Relaxed structures from a DFT study of interstitial Cr in ZnInGaO4 (R3m)

They can include metastable forms and reference structures, such as a clean host or a free molecule. Learned potentials proposed many of the starting structures, and made any amorphous part.

A periodic cell (CrGa9In9O36Zn9, charge +3, net moment 3 μB), relaxed in HSE06:
64
Lattice="-4.966 -8.6013 0 4.966 -8.6013 0 -1.6553 -4.7785 8.5883" pbc="T T T"
Zn -0.278 -11.625 0.144
Zn 1.652 -8.281 0.144
Zn -1.372 -3.03 0.147
O 1.659 -12.236 0.406
O 0.169 -9.654 0.383
O 3.15 -9.653 0.407
O -0.009 -15.286 0.541
O -3.318 -9.57 0.526
O -1.648 -6.677 0.525
O -1.807 -12.513 0.631
O 1.656 -6.513 0.631
O 0.153 -3.911 0.651
O -0.043 -17.24 2.426
O 1.667 -14.278 2.425
O -0.018 -11.48 2.409
O 3.329 -11.477 2.443
O -1.601 -8.631 2.37
O 1.657 -8.578 2.41
Ga 0.001 -15.291 2.492
Ga 1.655 -12.391 2.524
Ga -3.299 -9.562 2.488
Ga 0.026 -9.571 2.513
Ga 3.283 -9.572 2.523
Ga -1.644 -6.696 2.488
O -1.65 -14.337 2.636
Ga -1.69 -12.437 2.594
O -3.301 -11.451 2.613
Ga 1.65 -6.652 2.593
O -0.009 -5.75 2.614
Ga 0.043 -3.846 2.614
O 0.04 -15.313 4.44
O 0.022 -9.569 4.432
O -1.7 -18.148 4.474
O -3.308 -15.354 4.527
O -4.979 -12.416 4.522
O -1.599 -12.394 4.527
O 1.625 -12.39 4.474
O -3.274 -9.502 4.458
O -1.684 -6.748 4.458
In 0.004 -17.244 5.426
In -1.677 -14.322 5.424
In 1.694 -14.317 5.427
In 0.009 -11.437 5.54
In -1.628 -8.616 5.496
In 1.632 -8.623 5.539
In -3.312 -11.459 5.561
In 3.315 -11.469 5.582
In -0.008 -5.736 5.56
O -3.292 -13.389 6.573
O -4.965 -10.478 6.581
O -1.644 -10.486 6.584
O 1.645 -10.505 6.6
O -0.015 -7.666 6.584
O -1.684 -4.794 6.581
O -1.456 -16.138 6.718
O 1.465 -16.135 6.737
O 0.007 -13.603 6.718
Cr 0.006 -15.293 7.782
Zn -3.303 -13.384 8.541
Zn -1.676 -10.515 8.544
Zn -0.008 -7.626 8.545
Zn 0.003 -19.09 8.552
Zn 3.292 -13.395 8.551
Zn 1.675 -10.524 8.557

A periodic cell (CrGa9In9O36Zn9, charge +2, net moment 4 μB), relaxed in HSE06:
64
Lattice="-4.966 -8.6013 0 4.966 -8.6013 0 -1.6553 -4.7785 8.5883" pbc="T T T"
Zn -0.285 -11.619 0.14
Zn 1.644 -8.279 0.141
Zn -1.365 -3.034 0.142
O 1.661 -12.236 0.404
O 3.152 -9.656 0.405
O 0.159 -9.649 0.391
O -0.008 -15.287 0.539
O -3.319 -9.57 0.524
O -1.648 -6.676 0.523
O -1.809 -12.517 0.633
O 1.659 -6.51 0.633
O 0.159 -3.914 0.651
O -0.047 -17.239 2.423
O 1.664 -14.274 2.42
O -0.022 -11.48 2.407
O 3.332 -11.48 2.439
O -1.605 -8.629 2.374
O 1.655 -8.574 2.407
Ga 0.002 -15.291 2.49
Ga 1.654 -12.387 2.519
Ga -3.302 -9.558 2.488
Ga 0.025 -9.57 2.512
Ga 3.279 -9.573 2.519
Ga -1.649 -6.695 2.488
O -1.649 -14.338 2.637
Ga -1.691 -12.437 2.595
O -3.302 -11.448 2.607
Ga 1.65 -6.65 2.595
O -0.012 -5.75 2.607
Ga 0.044 -3.847 2.616
O 0.043 -15.315 4.439
O 0.02 -9.568 4.435
O -1.699 -18.15 4.47
O -3.309 -15.353 4.526
O -4.977 -12.416 4.524
O -1.6 -12.394 4.527
O 1.626 -12.39 4.47
O -3.276 -9.503 4.458
O -1.685 -6.745 4.458
In 0.002 -17.246 5.424
In -1.674 -14.324 5.423
In 1.694 -14.314 5.425
In 0.012 -11.442 5.545
In -1.634 -8.613 5.503
In 1.64 -8.623 5.545
In -3.312 -11.459 5.568
In 3.314 -11.469 5.585
In -0.007 -5.735 5.567
O -3.289 -13.391 6.573
O -4.965 -10.478 6.581
O -1.64 -10.489 6.585
O 1.646 -10.507 6.6
O -0.013 -7.668 6.585
O -1.684 -4.794 6.581
O -1.447 -16.136 6.726
O 1.463 -16.135 6.74
O 0.009 -13.615 6.728
Cr 0.01 -15.296 7.783
Zn 0.003 -19.088 8.549
Zn -3.301 -13.385 8.542
Zn 3.29 -13.395 8.549
Zn -1.674 -10.517 8.545
Zn -0.005 -7.627 8.545
Zn 1.676 -10.524 8.553

A periodic cell (CrGa9In9O36Zn9, charge +6), relaxed in DD-RSH-CAM:
64
Lattice="-4.966 -8.6013 0 4.966 -8.6013 0 -1.6553 -4.7785 8.5883" pbc="T T T"
Zn 0.045 -11.507 0.039
Zn -3.142 -5.751 0.069
Zn -1.567 -3.023 0.069
Zn -1.479 -14.287 0.212
Zn 1.69 -8.797 0.212
Zn -0.027 -5.732 0.195
O 0.097 -15.72 0.291
O -3.541 -9.436 0.261
O 3.72 -9.445 0.291
O 1.698 -12.462 0.614
O -1.614 -12.408 0.621
O -0.005 -9.62 0.621
O -1.588 -6.755 0.641
O 1.72 -6.741 0.572
O 0.078 -3.869 0.641
O -1.477 -14.459 2.34
O 1.841 -8.712 2.34
O 1.626 -14.44 2.444
O 3.376 -11.41 2.443
O 0.073 -17.257 2.546
Ga -1.668 -12.474 2.506
Ga 1.751 -12.492 2.515
O -3.281 -11.397 2.479
Ga 0.026 -9.54 2.507
O -1.714 -8.681 2.481
O 0.053 -11.511 2.64
Ga -1.626 -6.758 2.598
Ga 1.771 -6.769 2.569
O 0.091 -5.799 2.583
Ga 0.063 -3.833 2.598
Ga 0.069 -15.385 2.848
Ga 3.415 -9.588 2.849
Ga -3.28 -9.587 2.894
O -1.709 -12.579 4.42
O 0.097 -9.451 4.42
O -3.139 -15.403 4.46
O -4.96 -12.454 4.539
O 1.789 -12.514 4.5
O -1.637 -6.698 4.539
O -1.589 -18.169 4.67
O 0.031 -15.362 4.67
O -3.25 -9.605 4.727
In -0.012 -11.474 4.796
In 0.158 -5.838 5.353
In 1.67 -14.415 5.596
In 3.376 -11.46 5.597
In -1.61 -14.394 5.689
In -3.262 -11.549 5.669
In -1.571 -8.621 5.669
In 1.718 -8.629 5.69
In 0.065 -17.252 5.827
O -3.292 -13.458 6.613
O -1.451 -10.642 6.592
O 0.067 -7.64 6.614
O -1.616 -16.281 6.699
O 0.09 -13.44 6.741
O -4.919 -10.612 6.718
O 1.743 -10.579 6.742
O -3.212 -7.654 6.718
O -1.596 -4.826 6.787
Zn 0.148 -11.566 7.252
Cr -1.568 -4.842 8.426
Zn -3.19 -13.359 8.562
Zn 0.031 -7.78 8.563

A periodic cell (CrGa9In9O36Zn9, charge +5, net moment 1 μB), relaxed in DD-RSH-CAM:
64
Lattice="-4.966 -8.6013 0 4.966 -8.6013 0 -1.6553 -4.7785 8.5883" pbc="T T T"
Zn -3.165 -5.744 0.054
Zn -1.588 -3.013 0.055
Zn -1.587 -14.122 0.208
O -3.501 -9.459 0.241
Zn 1.482 -8.777 0.205
Cr -4.897 -8.654 0.186
O 0.02 -15.553 0.502
O 3.537 -9.455 0.494
O 1.826 -6.802 0.464
O 1.669 -12.448 0.624
O -1.554 -6.729 0.594
O 0.072 -3.912 0.593
O -1.623 -12.304 0.659
O -0.102 -9.666 0.66
O 0.102 -17.275 2.348
O -1.538 -14.375 2.379
O 1.736 -8.703 2.377
O 1.678 -14.4 2.472
O 3.366 -11.471 2.465
O -3.298 -11.404 2.492
O -1.716 -8.662 2.495
Ga 1.764 -6.766 2.525
Ga -1.59 -6.736 2.548
O 0.118 -5.815 2.527
Ga 0.061 -3.875 2.548
Ga 1.705 -12.466 2.568
Ga -1.638 -12.414 2.584
Ga -0.012 -9.597 2.586
Ga 0.066 -15.333 2.679
O 0.05 -11.51 2.731
Ga 3.368 -9.61 2.681
Ga -3.27 -9.593 2.873
O -3.159 -15.392 4.435
O -1.572 -18.157 4.539
O 0.03 -15.385 4.539
O -4.95 -12.492 4.523
O -1.7 -12.533 4.484
O 0.062 -9.483 4.486
O -1.597 -6.69 4.526
O 1.763 -12.497 4.561
O -3.298 -9.577 4.684
In -0.035 -11.461 5.226
In 0.161 -5.838 5.392
In 1.685 -14.45 5.516
In 3.415 -11.454 5.519
In -1.614 -14.397 5.593
In 1.719 -8.627 5.597
In -3.273 -11.535 5.673
In -1.59 -8.62 5.674
In 0.044 -17.241 5.757
O -1.625 -16.275 6.644
O -3.291 -13.47 6.602
O -1.535 -10.594 6.563
O 0.078 -7.634 6.603
O 0.067 -13.44 6.67
O -4.938 -10.587 6.684
O 1.734 -10.559 6.673
O -3.244 -7.648 6.685
O 3.079 -13.255 7.01
Zn 1.368 -12.271 7.461
Zn -1.554 -10.584 8.548
Zn -1.607 -16.288 8.585
Zn -3.232 -13.353 8.556
Zn 0.006 -7.751 8.557

A periodic cell (CrGa9In9O36Zn9, charge +4, net moment 2 μB), relaxed in DD-RSH-CAM:
64
Lattice="-4.966 -8.6013 0 4.966 -8.6013 0 -1.6553 -4.7785 8.5883" pbc="T T T"
Zn -0.011 -17.149 0.032
Zn 1.578 -14.234 0.019
Zn 3.262 -11.437 0.011
Zn -3.277 -11.444 0.051
Zn -1.846 -8.695 0.237
Zn 1.844 -8.714 0.216
Cr 0.002 -5.626 0.309
O -0.002 -9.409 0.526
O -1.468 -6.594 0.487
O 1.502 -6.567 0.546
O -0.036 -15.253 0.611
O -1.64 -12.374 0.624
O 1.625 -12.345 0.604
O -0.012 -3.893 0.557
O -3.428 -9.591 0.676
O 3.42 -9.595 0.681
O 1.701 -14.323 2.427
O -1.685 -8.533 2.444
O -0.017 -5.681 2.36
O 1.672 -8.542 2.461
O 0.011 -17.156 2.644
Ga 0.015 -15.26 2.556
O -1.685 -14.305 2.588
Ga -1.654 -12.37 2.57
Ga 1.661 -12.385 2.55
O -3.346 -11.46 2.575
O 3.342 -11.464 2.555
O -0.003 -11.381 2.575
Ga -3.349 -9.537 2.638
Ga -0.009 -9.486 2.586
Ga 3.356 -9.546 2.64
Ga -1.677 -6.656 2.694
Ga 1.66 -6.658 2.652
Ga -0.012 -3.77 2.706
O -1.682 -18.132 4.541
O -3.404 -15.241 4.532
O 0.059 -15.217 4.504
O 1.664 -12.437 4.496
O -0.051 -9.471 4.536
O -4.971 -12.46 4.582
O -1.665 -12.353 4.568
O -3.238 -9.53 4.574
O -1.623 -6.645 4.55
In -1.655 -14.365 5.381
In 0.068 -11.408 5.438
In -3.382 -11.409 5.543
In -0.005 -17.156 5.577
In 1.665 -14.296 5.607
In 3.292 -11.436 5.612
In 1.645 -8.566 5.626
In -1.655 -8.535 5.647
In -0.024 -5.707 5.699
O -1.664 -16.166 6.58
O -4.978 -10.467 6.631
O 1.619 -10.484 6.613
O -3.314 -7.602 6.635
O -3.259 -13.301 6.727
O -0.055 -13.289 6.71
O -0.012 -7.618 6.677
O -1.681 -4.737 6.655
O -1.647 -10.603 6.957
Zn -1.65 -12.553 7.521
Zn -3.272 -19.023 8.571
Zn -1.665 -16.17 8.566

A periodic cell (CrGa9In9O36Zn9, charge +3, net moment 3 μB), relaxed in DD-RSH-CAM:
64
Lattice="-4.966 -8.6013 0 4.966 -8.6013 0 -1.6553 -4.7785 8.5883" pbc="T T T"
Zn -0.264 -11.619 0.165
Zn 1.653 -8.296 0.165
Zn -1.386 -3.022 0.167
O 1.659 -12.226 0.409
O 0.179 -9.66 0.385
O 3.141 -9.658 0.41
O -3.318 -9.578 0.534
O -1.64 -6.673 0.534
O -0.016 -15.282 0.55
O -1.796 -12.506 0.64
O 1.656 -6.525 0.64
O 0.141 -3.904 0.659
O -0.045 -17.241 2.424
O 1.667 -14.276 2.423
O -0.017 -11.479 2.415
O 3.326 -11.476 2.449
O -1.6 -8.632 2.373
O 1.657 -8.579 2.416
Ga 0 -15.29 2.496
Ga 1.655 -12.392 2.531
Ga -3.3 -9.563 2.49
Ga 0.027 -9.571 2.513
Ga 3.283 -9.571 2.531
Ga -1.643 -6.694 2.49
O -1.65 -14.337 2.629
Ga -1.69 -12.439 2.596
O -3.299 -11.452 2.61
Ga 1.652 -6.65 2.596
O -0.007 -5.751 2.611
Ga 0.045 -3.847 2.615
O 0.039 -15.313 4.44
O 0.021 -9.569 4.426
O -1.698 -18.143 4.477
O -3.303 -15.352 4.526
O -4.978 -12.417 4.517
O -1.598 -12.399 4.526
O 1.622 -12.394 4.477
O -3.276 -9.499 4.459
O -1.688 -6.747 4.459
In 0.005 -17.244 5.425
In -1.678 -14.322 5.423
In 1.694 -14.318 5.425
In 0.007 -11.431 5.522
In -1.623 -8.619 5.479
In 1.627 -8.625 5.521
In -3.314 -11.461 5.552
In 3.317 -11.469 5.573
In -0.006 -5.734 5.552
O -3.296 -13.386 6.562
O -4.964 -10.482 6.569
O -1.642 -10.486 6.57
O 1.642 -10.504 6.586
O -0.015 -7.668 6.571
O -1.68 -4.792 6.568
O -1.44 -16.128 6.722
O 1.449 -16.126 6.74
O 0.007 -13.622 6.722
Cr 0.006 -15.293 7.775
Zn -3.305 -13.382 8.543
Zn -1.664 -10.509 8.547
Zn -0.007 -7.64 8.547
Zn 0.004 -19.093 8.553
Zn 3.295 -13.393 8.552
Zn 1.663 -10.517 8.557

A periodic cell (CrGa9In9O36Zn9, charge +2, net moment 4 μB), relaxed in DD-RSH-CAM:
64
Lattice="-4.966 -8.6013 0 4.966 -8.6013 0 -1.6553 -4.7785 8.5883" pbc="T T T"
Zn -0.198 -11.655 0.165
Zn 1.703 -8.323 0.151
Zn -1.469 -2.992 0.189
O 0.155 -9.645 0.395
O 1.652 -12.403 0.527
O -3.3 -9.561 0.545
O 3.256 -9.583 0.501
O -1.642 -6.702 0.548
O -0.012 -15.292 0.561
O -1.787 -12.495 0.627
O 1.651 -6.532 0.628
O 0.106 -3.885 0.628
O -0.019 -11.479 2.422
O 3.331 -11.478 2.438
O -1.592 -8.639 2.41
O 1.656 -8.575 2.42
O -0.003 -17.217 2.49
Ga 0.001 -15.295 2.512
O 1.666 -14.34 2.502
Ga 1.659 -12.43 2.516
Ga -3.288 -9.557 2.501
Ga 0.038 -9.577 2.526
Ga 3.308 -9.56 2.512
Ga -1.642 -6.713 2.504
O -1.649 -14.337 2.602
Ga -1.693 -12.43 2.582
O -3.311 -11.448 2.575
Ga 1.645 -6.651 2.584
O -0.016 -5.743 2.58
Ga 0.032 -3.84 2.593
O -1.689 -18.163 4.446
O 1.649 -12.389 4.444
O -3.321 -15.325 4.503
O 0.004 -15.293 4.473
O -4.972 -12.419 4.502
O -1.633 -12.388 4.498
O 0.031 -9.569 4.454
O -3.273 -9.508 4.467
O -1.675 -6.745 4.472
In -0.009 -17.243 5.422
In -1.688 -14.307 5.435
In 1.685 -14.303 5.422
In -3.314 -11.455 5.547
In -1.634 -8.61 5.511
In -0.01 -5.735 5.548
In 0.008 -11.453 5.55
In 3.311 -11.466 5.552
In 1.655 -8.607 5.554
O -1.605 -16.236 6.64
O -3.301 -13.382 6.563
O 0.018 -13.387 6.625
O -4.967 -10.495 6.562
O -1.659 -10.479 6.579
O 1.658 -10.505 6.59
O -0.022 -7.654 6.581
O -1.671 -4.783 6.562
O -3.486 -7.545 6.691
Cr -0.033 -15.267 7.682
Zn -3.276 -13.402 8.547
Zn -4.959 -10.532 8.554
Zn -1.677 -10.509 8.553
Zn 1.669 -10.518 8.558
Zn -0.013 -7.63 8.555
Zn -1.65 -4.785 8.552

A periodic cell (CrGa9In9O36Zn9, charge +2, net moment 4 μB), relaxed in HSE06:
64
Lattice="-4.966 -8.6013 0 4.966 -8.6013 0 -1.6553 -4.7785 8.5883" pbc="T T T"
Zn 1.704 -8.312 0.143
Zn -0.2 -11.664 0.16
Zn -1.467 -2.999 0.179
O 0.154 -9.644 0.383
O 1.654 -12.416 0.52
O -3.299 -9.558 0.533
O 3.259 -9.584 0.488
O -1.644 -6.707 0.537
O -0.008 -15.297 0.551
O -1.793 -12.499 0.618
O 1.652 -6.522 0.62
O 0.11 -3.887 0.62
O -0.018 -11.479 2.422
O 3.33 -11.478 2.439
O -1.59 -8.641 2.409
O 1.656 -8.573 2.419
O -0.004 -17.22 2.489
Ga 0.002 -15.297 2.507
O 1.668 -14.342 2.505
Ga 1.659 -12.434 2.514
Ga -3.289 -9.555 2.494
Ga 0.039 -9.578 2.523
Ga 3.308 -9.56 2.507
Ga -1.643 -6.714 2.499
O -1.647 -14.337 2.604
Ga -1.693 -12.431 2.579
O -3.312 -11.447 2.577
Ga 1.647 -6.648 2.582
O -0.017 -5.744 2.584
Ga 0.032 -3.84 2.591
O -1.695 -18.162 4.446
O 1.647 -12.382 4.445
O -3.322 -15.328 4.506
O 0.004 -15.294 4.472
O -4.972 -12.418 4.504
O -1.632 -12.382 4.5
O 0.029 -9.565 4.453
O -3.272 -9.51 4.463
O -1.672 -6.744 4.47
In -0.01 -17.246 5.425
In -1.685 -14.305 5.442
In 1.685 -14.299 5.425
In -1.637 -8.61 5.525
In -3.314 -11.451 5.559
In 3.31 -11.464 5.563
In 0.009 -11.445 5.562
In 1.652 -8.609 5.567
In -0.012 -5.734 5.56
O -1.604 -16.238 6.648
O -3.297 -13.383 6.571
O 0.021 -13.378 6.631
O -4.97 -10.49 6.574
O -1.661 -10.478 6.591
O 1.66 -10.503 6.601
O -0.022 -7.653 6.591
O -1.678 -4.784 6.573
O -3.483 -7.546 6.696
Cr -0.035 -15.265 7.677
Zn -3.272 -13.406 8.542
Zn -4.958 -10.539 8.549
Zn -1.683 -10.511 8.55
Zn -1.65 -4.787 8.546
Zn 1.676 -10.522 8.556
Zn -0.014 -7.625 8.551

A periodic cell (CrGa9In9O36Zn9, charge +3, net moment 3 μB), relaxed in HSE06:
64
Lattice="-4.966 -8.6013 0 4.966 -8.6013 0 -1.6553 -4.7785 8.5883" pbc="T T T"
Zn 1.377 -14.492 0.144
Zn 3.307 -11.148 0.144
Zn 0.283 -5.897 0.147
O 1.824 -12.521 0.383
O -1.651 -6.502 0.407
O -0.161 -3.919 0.407
O -1.663 -12.437 0.525
O -3.32 -9.552 0.542
O 0.008 -9.544 0.526
O -0.152 -15.38 0.631
O 3.312 -9.38 0.631
O 1.808 -6.778 0.651
O 1.637 -14.347 2.409
O -3.354 -11.505 2.427
O 0.054 -11.498 2.369
O 3.313 -11.445 2.41
O -1.643 -8.543 2.426
O 0.018 -5.743 2.443
Ga -1.644 -12.428 2.487
Ga 1.682 -12.438 2.512
Ga -3.309 -9.556 2.493
Ga 0.01 -9.563 2.488
Ga -1.655 -6.656 2.524
Ga -0.028 -3.837 2.523
O 0.006 -17.205 2.636
Ga -0.034 -15.304 2.593
O -1.645 -14.318 2.612
Ga 3.305 -9.519 2.593
O 1.646 -8.617 2.614
Ga 1.698 -6.713 2.614
O 1.677 -12.437 4.431
O -3.27 -9.579 4.441
O -1.653 -18.221 4.527
O -3.324 -15.282 4.522
O 0.056 -15.261 4.527
O -5.01 -12.415 4.474
O -1.62 -12.369 4.457
O -0.03 -9.615 4.458
O -1.685 -6.655 4.474
In -0.021 -17.189 5.424
In -3.306 -11.511 5.427
In -1.616 -8.582 5.428
In 1.664 -14.304 5.541
In 0.026 -11.484 5.495
In 3.288 -11.492 5.539
In -1.657 -14.325 5.561
In 1.647 -8.602 5.56
In 0.005 -5.735 5.583
O -1.637 -16.255 6.572
O 0.011 -13.354 6.584
O -3.31 -13.345 6.583
O 1.64 -10.533 6.583
O -0.028 -7.661 6.582
O -1.665 -4.771 6.6
O -4.767 -10.404 6.718
O -1.845 -10.401 6.737
O -3.304 -7.869 6.718
Cr -3.305 -9.559 7.782
Zn -1.648 -16.251 8.541
Zn -0.021 -13.382 8.544
Zn 1.647 -10.493 8.543
Zn -3.307 -13.356 8.553
Zn -0.019 -7.66 8.553
Zn -1.636 -4.79 8.557

A periodic cell (CrGa9In9O36Zn9, charge +3, net moment 3 μB), relaxed in DD-RSH-CAM:
64
Lattice="-4.966 -8.6013 0 4.966 -8.6013 0 -1.6553 -4.7785 8.5883" pbc="T T T"
Zn 1.39 -14.487 0.166
Zn 3.31 -11.162 0.167
Zn 0.27 -5.89 0.169
O 1.83 -12.524 0.392
O -1.652 -6.492 0.411
O -0.169 -3.924 0.412
O -1.662 -12.44 0.535
O -3.322 -9.551 0.548
O 0.011 -9.543 0.534
O -0.147 -15.375 0.639
O 3.31 -9.386 0.639
O 1.801 -6.774 0.663
O 1.64 -14.347 2.418
O -3.354 -11.507 2.422
O 0.054 -11.498 2.377
O 3.313 -11.447 2.419
O -1.643 -8.543 2.421
Ga -1.645 -12.432 2.487
Ga 1.68 -12.438 2.511
Ga -3.314 -9.555 2.491
Ga 0.013 -9.56 2.487
Ga -1.655 -6.659 2.533
O 0.014 -5.741 2.452
Ga -0.025 -3.837 2.533
O 0.001 -17.202 2.625
Ga -0.035 -15.305 2.595
O -1.644 -14.321 2.613
Ga 3.306 -9.518 2.595
O 1.649 -8.617 2.613
Ga 1.699 -6.714 2.618
O 1.677 -12.436 4.427
O -3.271 -9.578 4.429
O -1.646 -18.218 4.526
O -3.322 -15.283 4.52
O 0.058 -15.268 4.526
O -5.006 -12.41 4.478
O -1.622 -12.366 4.457
O -0.033 -9.614 4.457
O -1.688 -6.661 4.477
In -0.013 -17.193 5.432
In -3.304 -11.5 5.431
In -1.623 -8.589 5.432
In 1.664 -14.301 5.527
In 0.029 -11.484 5.48
In 3.285 -11.492 5.527
In -1.654 -14.324 5.557
In 1.646 -8.605 5.557
In 0.002 -5.736 5.581
O -1.64 -16.254 6.558
O 0.018 -13.351 6.567
O -3.31 -13.347 6.565
O 1.64 -10.54 6.567
O -0.026 -7.661 6.566
O -1.671 -4.768 6.584
O -4.755 -10.398 6.716
O -1.857 -10.394 6.734
O -3.303 -7.882 6.717
Cr -3.306 -9.558 7.764
Zn -1.65 -16.249 8.54
Zn -3.307 -13.357 8.55
Zn -0.012 -13.377 8.544
Zn 1.647 -10.503 8.544
Zn -0.018 -7.66 8.55
Zn -1.644 -4.784 8.557
